Relaxed structures: Na2AgAuTe2

In Na2AgAuTe2, every Te atom was replaced by S or Se. Each began in the structure of Na2AgAuTe2, and the atoms and the lattice relaxed within its symmetry.

Na2AgAuTe2 (P-6m2), relaxed in WC (GPAW):
{"group": "P-6m2", "cell": {"a": 4.663, "c": 8.281}, "sites": [["Ag", "1a", 0, 0, 0], ["Au", "1d", "1/3", "2/3", 0.5], ["Na", "2i", "2/3", "1/3", 0.2492], ["Te", "1b", 0, 0, 0.5], ["Te", "1c", "1/3", "2/3", 0]]}

Na2AgAuTe2 (P-6m2), relaxed in r2SCAN+SOC (our DFT code):
{"group": "P-6m2", "cell": {"a": 4.692, "c": 8.354}, "sites": [["Ag", "1a", 0, 0, 0], ["Au", "1d", "1/3", "2/3", 0.5], ["Na", "2i", "2/3", "1/3", 0.2497], ["Te", "1b", 0, 0, 0.5], ["Te", "1c", "1/3", "2/3", 0]]}

Na2AgAuTe2 (P-6m2), relaxed in LDA (SIESTA):
{"group": "P-6m2", "cell": {"a": 4.675, "c": 7.701}, "sites": [["Ag", "1a", 0, 0, 0], ["Au", "1d", "1/3", "2/3", 0.5], ["Na", "2i", "2/3", "1/3", 0.2507], ["Te", "1b", 0, 0, 0.5], ["Te", "1c", "1/3", "2/3", 0]]}

Na2AgAuS2 (P-6m2), unstable to distortion according to a learned potential, relaxed in WC (GPAW):
{"group": "P-6m2", "cell": {"a": 4.244, "c": 7.888}, "sites": [["Ag", "1a", 0, 0, 0], ["Au", "1d", "1/3", "2/3", 0.5], ["Na", "2i", "2/3", "1/3", 0.2481], ["S", "1b", 0, 0, 0.5], ["S", "1c", "1/3", "2/3", 0]]}

Na2AgAuSe2 (P-6m2), relaxed in WC (GPAW):
{"group": "P-6m2", "cell": {"a": 4.427, "c": 7.961}, "sites": [["Ag", "1a", 0, 0, 0], ["Au", "1d", "1/3", "2/3", 0.5], ["Na", "2i", "2/3", "1/3", 0.2487], ["Se", "1b", 0, 0, 0.5], ["Se", "1c", "1/3", "2/3", 0]]}

Na2AgAuSe2 (P-6m2), relaxed in r2SCAN+SOC (our DFT code):
{"group": "P-6m2", "cell": {"a": 4.443, "c": 7.953}, "sites": [["Ag", "1a", 0, 0, 0], ["Au", "1d", "1/3", "2/3", 0.5], ["Na", "2i", "2/3", "1/3", 0.2489], ["Se", "1b", 0, 0, 0.5], ["Se", "1c", "1/3", "2/3", 0]]}

Na2AgAuSe2 (P-6m2), relaxed in LDA (SIESTA):
{"group": "P-6m2", "cell": {"a": 4.433, "c": 7.492}, "sites": [["Ag", "1a", 0, 0, 0], ["Au", "1d", "1/3", "2/3", 0.5], ["Na", "2i", "2/3", "1/3", 0.2495], ["Se", "1b", 0, 0, 0.5], ["Se", "1c", "1/3", "2/3", 0]]}

Na2AgAuSe2 (P-6m2), held on the lattice of Na2AgAuTe2, relaxed in WC (GPAW):
{"group": "P-6m2", "cell": {"a": 4.663, "c": 8.281}, "sites": [["Ag", "1a", 0, 0, 0], ["Au", "1d", "1/3", "2/3", 0.5], ["Na", "2i", "2/3", "1/3", 0.2493], ["Se", "1b", 0, 0, 0.5], ["Se", "1c", "1/3", "2/3", 0]]}

Na2AgAuSe2 (P-6m2), held on the lattice of Na2AgAuTe2, relaxed in r2SCAN+SOC (our DFT code):
{"group": "P-6m2", "cell": {"a": 4.692, "c": 8.355}, "sites": [["Ag", "1a", 0, 0, 0], ["Au", "1d", "1/3", "2/3", 0.5], ["Na", "2i", "2/3", "1/3", 0.2493], ["Se", "1b", 0, 0, 0.5], ["Se", "1c", "1/3", "2/3", 0]]}
